Relaxed structures: MgAg2Al2

Hydrostatic pressure was applied to MgAg2Al2. The atoms and the lattice relaxed at each pressure.

MgAg2Al2 (C2/m), relaxed in LDA (VASP):
{"group": "C2/m", "cell": {"a": 13.006, "b": 4.393, "c": 2.995, "beta": 102.17}, "sites": [["Ag", "4i", 0.1059, 0.5, 0.6162], ["Al", "4i", 0.2173, 0, 0.7197], ["Mg", "2a", 0, 0, 0]]}

MgAg2Al2 (C2/m), relaxed in SCAN+rVV10 (VASP):
{"group": "C2/m", "cell": {"a": 13.005, "b": 4.433, "c": 3.026, "beta": 102.4}, "sites": [["Ag", "4i", 0.1078, 0.5, 0.6191], ["Al", "4i", 0.2166, 0, 0.7183], ["Mg", "2a", 0, 0, 0]]}

MgAg2Al2 (C2/m), at 1.5 GPa, relaxed in r2SCAN (our DFT code):
{"group": "C2/m", "cell": {"a": 13.194, "b": 4.437, "c": 2.995, "beta": 102.45}, "sites": [["Ag", "4i", 0.1057, 0.5, 0.6118], ["Al", "4i", 0.217, 0, 0.7183], ["Mg", "2a", 0, 0, 0]]}

MgAg2Al2 (C2/m), at 1.5 GPa, relaxed in PBEsol (our DFT code):
{"group": "C2/m", "cell": {"a": 13.105, "b": 4.422, "c": 2.991, "beta": 102.39}, "sites": [["Ag", "4i", 0.1059, 0.5, 0.6131], ["Al", "4i", 0.2169, 0, 0.7186], ["Mg", "2a", 0, 0, 0]]}

MgAg2Al2 (C2/m), at 1.5 GPa, relaxed in r2SCAN+rVV10 (our DFT code):
{"group": "C2/m", "cell": {"a": 13.155, "b": 4.435, "c": 2.975, "beta": 102.5}, "sites": [["Ag", "4i", 0.1055, 0.5, 0.6108], ["Al", "4i", 0.2166, 0, 0.7177], ["Mg", "2a", 0, 0, 0]]}

MgAg2Al2 (C2/m), at 1.5 GPa, relaxed in SCAN+rVV10 (VASP):
{"group": "C2/m", "cell": {"a": 12.948, "b": 4.416, "c": 3.001, "beta": 102.36}, "sites": [["Ag", "4i", 0.1076, 0.5, 0.6195], ["Al", "4i", 0.2162, 0, 0.7177], ["Mg", "2a", 0, 0, 0]]}

MgAg2Al2 (C2/m), at 1.5 GPa, relaxed in LDA (SIESTA):
{"group": "C2/m", "cell": {"a": 13.001, "b": 4.391, "c": 2.941, "beta": 102.52}, "sites": [["Ag", "4i", 0.1055, 0.5, 0.611], ["Al", "4i", 0.2162, 0, 0.7172], ["Mg", "2a", 0, 0, 0]]}

MgAg2Al2 (C2/m), at 3 GPa, relaxed in r2SCAN (our DFT code):
{"group": "C2/m", "cell": {"a": 13.132, "b": 4.424, "c": 2.969, "beta": 102.43}, "sites": [["Ag", "4i", 0.1056, 0.5, 0.6113], ["Al", "4i", 0.2166, 0, 0.7179], ["Mg", "2a", 0, 0, 0]]}

MgAg2Al2 (C2/m), at 3 GPa, relaxed in PBEsol (our DFT code):
{"group": "C2/m", "cell": {"a": 13.046, "b": 4.41, "c": 2.963, "beta": 102.36}, "sites": [["Ag", "4i", 0.1058, 0.5, 0.6129], ["Al", "4i", 0.2164, 0, 0.718], ["Mg", "2a", 0, 0, 0]]}

MgAg2Al2 (C2/m), at 3 GPa, relaxed in r2SCAN+rVV10 (our DFT code):
{"group": "C2/m", "cell": {"a": 13.097, "b": 4.42, "c": 2.95, "beta": 102.5}, "sites": [["Ag", "4i", 0.1054, 0.5, 0.6104], ["Al", "4i", 0.2162, 0, 0.7171], ["Mg", "2a", 0, 0, 0]]}

MgAg2Al2 (C2/m), at 3 GPa, relaxed in SCAN+rVV10 (VASP):
{"group": "C2/m", "cell": {"a": 12.912, "b": 4.402, "c": 2.974, "beta": 102.57}, "sites": [["Ag", "4i", 0.1074, 0.5, 0.6168], ["Al", "4i", 0.2158, 0, 0.7166], ["Mg", "2a", 0, 0, 0]]}

MgAg2Al2 (C2/m), at 3 GPa, relaxed in LDA (SIESTA):
{"group": "C2/m", "cell": {"a": 12.944, "b": 4.377, "c": 2.92, "beta": 102.4}, "sites": [["Ag", "4i", 0.1055, 0.5, 0.612], ["Al", "4i", 0.2159, 0, 0.717], ["Mg", "2a", 0, 0, 0]]}

MgAg2Al2 (C2/m), at 4.5 GPa, relaxed in r2SCAN (our DFT code):
{"group": "C2/m", "cell": {"a": 13.073, "b": 4.412, "c": 2.944, "beta": 102.41}, "sites": [["Ag", "4i", 0.1055, 0.5, 0.6113], ["Al", "4i", 0.2161, 0, 0.7174], ["Mg", "2a", 0, 0, 0]]}

MgAg2Al2 (C2/m), at 4.5 GPa, relaxed in PBEsol (our DFT code):
{"group": "C2/m", "cell": {"a": 12.994, "b": 4.4, "c": 2.937, "beta": 102.39}, "sites": [["Ag", "4i", 0.1057, 0.5, 0.6121], ["Al", "4i", 0.216, 0, 0.7173], ["Mg", "2a", 0, 0, 0]]}

MgAg2Al2 (C2/m), at 4.5 GPa, relaxed in LDA (VASP):
{"group": "C2/m", "cell": {"a": 12.855, "b": 4.364, "c": 2.911, "beta": 102.22}, "sites": [["Ag", "4i", 0.1057, 0.5, 0.6136], ["Al", "4i", 0.2158, 0, 0.7177], ["Mg", "2a", 0, 0, 0]]}

MgAg2Al2 (C2/m), at 4.5 GPa, relaxed in r2SCAN+rVV10 (our DFT code):
{"group": "C2/m", "cell": {"a": 13.041, "b": 4.406, "c": 2.929, "beta": 102.47}, "sites": [["Ag", "4i", 0.1054, 0.5, 0.6103], ["Al", "4i", 0.2158, 0, 0.7168], ["Mg", "2a", 0, 0, 0]]}

MgAg2Al2 (C2/m), at 4.5 GPa, relaxed in SCAN+rVV10 (VASP):
{"group": "C2/m", "cell": {"a": 12.877, "b": 4.39, "c": 2.947, "beta": 102.74}, "sites": [["Ag", "4i", 0.1072, 0.5, 0.612], ["Al", "4i", 0.2154, 0, 0.7162], ["Mg", "2a", 0, 0, 0]]}
